Relaxed structures: Ga2AlP2As

The amount of Sn in Ga2AlP2As was varied, by putting it in place of one P atom (next to 1 Al and 3 Ga) in cells of 24 and 12 atoms. In each cell the atoms and the lattice relaxed.

Ga2AlP2As (P3m1), relaxed in r2SCAN (GPAW):
{"group": "P3m1", "cell": {"a": 3.923, "c": 9.603}, "sites": [["Al", "1a", 0, 0, 0.3391], ["As", "1b", "1/3", "2/3", 0.2499], ["Ga", "1b", "1/3", "2/3", 0.9941], ["Ga", "1c", "2/3", "1/3", 0.667], ["P", "1a", 0, 0, 0.5858], ["P", "1c", "2/3", "1/3", 0.9141]]}

Sn substituting for P (next to 1 Al and 3 Ga) in Ga2AlP2As (P3m1), 12.5% Sn, relaxed in LDA (VASP):
{"group": "P3m1", "cell": {"a": 7.796, "c": 9.661}, "sites": [["Al", "1a", 0, 0, 0.3133], ["Al", "3d", 0.0007, 0.5003, 0.3416], ["As", "1c", "2/3", "1/3", 0.2563], ["As", "3d", 0.1705, 0.341, 0.2413], ["Ga", "1b", "1/3", "2/3", 0.6664], ["Ga", "1c", "2/3", "1/3", 0.0059], ["Ga", "3d", 0.1689, 0.3379, 0.9898], ["Ga", "3d", 0.3501, 0.1751, 0.6781], ["P", "1b", "1/3", "2/3", 0.9067], ["P", "3d", 0.3389, 0.1694, 0.9193], ["P", "3d", 0.5001, 0.0002, 0.5878], ["Sn", "1a", 0, 0, 0.5777]]}

Sn substituting for P (next to 1 Al and 3 Ga) in Ga2AlP2As (P3m1), 12.5% Sn, relaxed in r2SCAN (GPAW):
{"group": "P3m1", "cell": {"a": 7.895, "c": 9.771}, "sites": [["Al", "1a", 0, 0, 0.3134], ["Al", "3d", 0.0005, 0.5002, 0.3404], ["As", "1c", "2/3", "1/3", 0.2572], ["As", "3d", 0.1702, 0.3403, 0.243], ["Ga", "1b", "1/3", "2/3", 0.6659], ["Ga", "1c", "2/3", "1/3", 0.0065], ["Ga", "3d", 0.1689, 0.3378, 0.9913], ["Ga", "3d", 0.3494, 0.1747, 0.6774], ["P", "1b", "1/3", "2/3", 0.9072], ["P", "3d", 0.3387, 0.1694, 0.9197], ["P", "3d", 0.5, 0, 0.5858], ["Sn", "1a", 0, 0, 0.5771]]}

Sn substituting for P (next to 1 Al and 3 Ga) in Ga2AlP2As (P3m1), 25% Sn, spin-polarized, relaxed in LDA (VASP):
12
Lattice="1.9489 -3.3756 0 -3.8979 0 0 0 0 -19.8183" pbc="T T T"
Ga 0 0 -19.552
P -1.949 -1.125 -18.809
Ga -1.949 -1.125 -16.473
P 0 -2.25 -15.722
Al 0 -2.25 -13.371
As 0 0 -12.513
Ga 0 0 -10.085
P -1.949 -1.125 -9.33
Ga -1.949 -1.125 -7.023
Sn 0 -2.25 -5.696
Al 0 -2.25 -3.035
As 0 0 -2.163

Sn substituting for P (next to 1 Al and 3 Ga) in Ga2AlP2As (P3m1), 25% Sn, spin-polarized, relaxed in r2SCAN (GPAW):
12
Lattice="1.9745 -3.4199 0 -3.9489 0 0 0 0 -20.0326" pbc="T T T"
Ga 0 0 -19.776
P -1.974 -1.14 -19.015
Ga -1.974 -1.14 -16.645
P 0 -2.28 -15.873
Al 0 -2.28 -13.507
As 0 0 -12.661
Ga 0 0 -10.204
P -1.974 -1.14 -9.433
Ga -1.974 -1.14 -7.088
Sn 0 -2.28 -5.754
Al 0 -2.28 -3.06
As 0 0 -2.203
